Relaxed structures: TiAg3

The amount of Hf in TiAg3 was varied, by putting it in place of one Ti atom in cells of 32 and 16 atoms. In each cell the atoms and the lattice relaxed.

Hf substituting for Ti in TiAg3 (Pm-3m), 12.5% Hf, spin-polarized, relaxed in PBEsol (VASP):
{"group": "Pm-3m", "cell": {"a": 8.184}, "sites": [["Ag", "12i", 0, 0.2509, 0.2509], ["Ag", "12j", 0.2503, 0.2503, 0.5], ["Hf", "1a", 0, 0, 0], ["Ti", "1b", 0.5, 0.5, 0.5], ["Ti", "3c", 0, 0.5, 0.5], ["Ti", "3d", 0, 0, 0.5]]}

Hf substituting for Ti in TiAg3 (Pm-3m), 25% Hf, spin-polarized, relaxed in PBEsol (VASP) (doubtful):
{"group": "Im-3m", "cell": {"a": 8.203}, "sites": [["Ag", "24h", 0, 0.2506, 0.2506], ["Hf", "2a", 0, 0, 0], ["Ti", "6b", 0, 0, 0.5]]}
